Relaxed structures: LaNi2Al3

In LaNi2Al3, one La atom in 9 was replaced by Sr or Y. All runs used one cell of 54 atoms, in which the atoms and the lattice relaxed.

LaNi2Al3 (P6/mmm), relaxed in r2SCAN+SOC (our DFT code):
{"group": "P6/mmm", "cell": {"a": 5.376, "c": 4.032}, "sites": [["Al", "3g", 0, 0.5, 0.5], ["La", "1a", 0, 0, 0], ["Ni", "2c", "1/3", "2/3", 0]]}

LaNi2Al3 (P6/mmm), relaxed in HISS (our DFT code):
{"group": "P6/mmm", "cell": {"a": 5.376, "c": 4.015}, "sites": [["Al", "3g", 0, 0.5, 0.5], ["La", "1a", 0, 0, 0], ["Ni", "2c", "1/3", "2/3", 0]]}

LaNi2Al3 (P6/mmm), relaxed in HSE06 (our DFT code):
{"group": "P6/mmm", "cell": {"a": 5.383, "c": 4.026}, "sites": [["Al", "3g", 0, 0.5, 0.5], ["La", "1a", 0, 0, 0], ["Ni", "2c", "1/3", "2/3", 0]]}

LaNi2Al3 (P6/mmm), relaxed in LDA (CP2K):
{"group": "P6/mmm", "cell": {"a": 5.284, "c": 3.947}, "sites": [["Al", "3g", 0, 0.5, 0.5], ["La", "1a", 0, 0, 0], ["Ni", "2c", "1/3", "2/3", 0]]}

Sr substituting for La in LaNi2Al3 (P6/mmm), 1 in 9, relaxed in r2SCAN (our DFT code):
{"group": "P6/mmm", "cell": {"a": 9.333, "c": 12.066}, "sites": [["Al", "3g", 0, 0.5, 0.5], ["Al", "6i", 0, 0.5, 0.1665], ["Al", "6m", 0.1667, 0.3334, 0.5], ["Al", "12o", 0.1676, 0.3353, 0.166], ["La", "2c", "1/3", "2/3", 0], ["La", "2e", 0, 0, 0.3343], ["La", "4h", "1/3", "2/3", 0.3343], ["Ni", "6j", 0, 0.3326, 0], ["Ni", "12n", 0, 0.3314, 0.3324], ["Sr", "1a", 0, 0, 0]]}

Sr substituting for La in LaNi2Al3 (P6/mmm), 1 in 9, relaxed in PBEsol (our DFT code):
{"group": "P6/mmm", "cell": {"a": 9.283, "c": 11.977}, "sites": [["Al", "3g", 0, 0.5, 0.5], ["Al", "6i", 0, 0.5, 0.1668], ["Al", "6m", 0.1667, 0.3333, 0.5], ["Al", "12o", 0.1675, 0.3351, 0.166], ["La", "2c", "1/3", "2/3", 0], ["La", "2e", 0, 0, 0.3343], ["La", "4h", "1/3", "2/3", 0.3343], ["Ni", "6j", 0, 0.3341, 0], ["Ni", "12n", 0, 0.3318, 0.3326], ["Sr", "1a", 0, 0, 0]]}

Sr substituting for La in LaNi2Al3 (P6/mmm), 1 in 9, relaxed in r2SCAN+SOC (our DFT code):
{"group": "P6/mmm", "cell": {"a": 9.334, "c": 12.063}, "sites": [["Al", "3g", 0, 0.5, 0.5], ["Al", "6i", 0, 0.5, 0.1666], ["Al", "6m", 0.1667, 0.3334, 0.5], ["Al", "12o", 0.1676, 0.3353, 0.166], ["La", "2c", "1/3", "2/3", 0], ["La", "2e", 0, 0, 0.3342], ["La", "4h", "1/3", "2/3", 0.3343], ["Ni", "6j", 0, 0.3327, 0], ["Ni", "12n", 0, 0.3313, 0.3325], ["Sr", "1a", 0, 0, 0]]}

Sr substituting for La in LaNi2Al3 (P6/mmm), 1 in 9, relaxed in HISS (our DFT code):
{"group": "P6/mmm", "cell": {"a": 9.332, "c": 12.01}, "sites": [["Al", "3g", 0, 0.5, 0.5], ["Al", "6i", 0, 0.5, 0.1657], ["Al", "6m", 0.1666, 0.3332, 0.5], ["Al", "12o", 0.1679, 0.3357, 0.1663], ["La", "2c", "1/3", "2/3", 0], ["La", "2e", 0, 0, 0.3346], ["La", "4h", "1/3", "2/3", 0.3348], ["Ni", "6j", 0, 0.3293, 0], ["Ni", "12n", 0, 0.3315, 0.3319], ["Sr", "1a", 0, 0, 0]]}

Sr substituting for La in LaNi2Al3 (P6/mmm), 1 in 9, relaxed in HSE06 (our DFT code):
{"group": "P6/mmm", "cell": {"a": 9.346, "c": 12.045}, "sites": [["Al", "3g", 0, 0.5, 0.5], ["Al", "6i", 0, 0.5, 0.1658], ["Al", "6m", 0.1666, 0.3332, 0.5], ["Al", "12o", 0.1679, 0.3357, 0.1663], ["La", "2c", "1/3", "2/3", 0], ["La", "2e", 0, 0, 0.3347], ["La", "4h", "1/3", "2/3", 0.3348], ["Ni", "6j", 0, 0.3301, 0], ["Ni", "12n", 0, 0.3316, 0.332], ["Sr", "1a", 0, 0, 0]]}

Y substituting for La in LaNi2Al3 (P6/mmm), 1 in 9, relaxed in r2SCAN (our DFT code):
{"group": "P6/mmm", "cell": {"a": 9.292, "c": 12.068}, "sites": [["Al", "3g", 0, 0.5, 0.5], ["Al", "6i", 0, 0.5, 0.1633], ["Al", "6m", 0.1665, 0.3329, 0.5], ["Al", "12o", 0.1659, 0.3319, 0.1663], ["La", "2c", "1/3", "2/3", 0], ["La", "2e", 0, 0, 0.3341], ["La", "4h", "1/3", "2/3", 0.3326], ["Ni", "6j", 0, 0.3207, 0], ["Ni", "12n", 0, 0.3345, 0.3321], ["Y", "1a", 0, 0, 0]]}

Y substituting for La in LaNi2Al3 (P6/mmm), 1 in 9, relaxed in PBEsol (our DFT code):
{"group": "P6/mmm", "cell": {"a": 9.245, "c": 11.976}, "sites": [["Al", "3g", 0, 0.5, 0.5], ["Al", "6i", 0, 0.5, 0.1624], ["Al", "6m", 0.1663, 0.3327, 0.5], ["Al", "12o", 0.1661, 0.3321, 0.1668], ["La", "2c", "1/3", "2/3", 0], ["La", "2e", 0, 0, 0.3343], ["La", "4h", "1/3", "2/3", 0.3325], ["Ni", "6j", 0, 0.3197, 0], ["Ni", "12n", 0, 0.3355, 0.3323], ["Y", "1a", 0, 0, 0]]}

Y substituting for La in LaNi2Al3 (P6/mmm), 1 in 9, relaxed in r2SCAN+SOC (our DFT code):
{"group": "P6/mmm", "cell": {"a": 9.292, "c": 12.065}, "sites": [["Al", "3g", 0, 0.5, 0.5], ["Al", "6i", 0, 0.5, 0.1634], ["Al", "6m", 0.1665, 0.333, 0.5], ["Al", "12o", 0.1659, 0.3319, 0.1663], ["La", "2c", "1/3", "2/3", 0], ["La", "2e", 0, 0, 0.3341], ["La", "4h", "1/3", "2/3", 0.3326], ["Ni", "6j", 0, 0.321, 0], ["Ni", "12n", 0, 0.3344, 0.3322], ["Y", "1a", 0, 0, 0]]}

Y substituting for La in LaNi2Al3 (P6/mmm), 1 in 9, relaxed in HISS (our DFT code):
{"group": "P6/mmm", "cell": {"a": 9.293, "c": 12.004}, "sites": [["Al", "3g", 0, 0.5, 0.5], ["Al", "6i", 0, 0.5, 0.1632], ["Al", "6m", 0.1665, 0.333, 0.5], ["Al", "12o", 0.166, 0.332, 0.1664], ["La", "2c", "1/3", "2/3", 0], ["La", "2e", 0, 0, 0.3344], ["La", "4h", "1/3", "2/3", 0.333], ["Ni", "6j", 0, 0.3194, 0], ["Ni", "12n", 0, 0.3343, 0.3318], ["Y", "1a", 0, 0, 0]]}

Y substituting for La in LaNi2Al3 (P6/mmm), 1 in 9, relaxed in HSE06 (our DFT code):
{"group": "P6/mmm", "cell": {"a": 9.307, "c": 12.037}, "sites": [["Al", "3g", 0, 0.5, 0.5], ["Al", "6i", 0, 0.5, 0.163], ["Al", "6m", 0.1664, 0.3329, 0.5], ["Al", "12o", 0.1661, 0.3321, 0.1665], ["La", "2c", "1/3", "2/3", 0], ["La", "2e", 0, 0, 0.3344], ["La", "4h", "1/3", "2/3", 0.3329], ["Ni", "6j", 0, 0.3193, 0], ["Ni", "12n", 0, 0.3345, 0.3319], ["Y", "1a", 0, 0, 0]]}

Y substituting for La in LaNi2Al3 (P6/mmm), 1 in 9, relaxed in LDA (CP2K):
{"group": "P6/mmm", "cell": {"a": 9.137, "c": 11.8}, "sites": [["Al", "3g", 0, 0.5, 0.5], ["Al", "6i", 0, 0.5, 0.161], ["Al", "6m", 0.1664, 0.3327, 0.5], ["Al", "12o", 0.1661, 0.3322, 0.1672], ["La", "2c", "1/3", "2/3", 0], ["La", "2e", 0, 0, 0.3343], ["La", "4h", "1/3", "2/3", 0.3322], ["Ni", "6j", 0, 0.3142, 0], ["Ni", "12n", 0, 0.336, 0.3322], ["Y", "1a", 0, 0, 0]]}
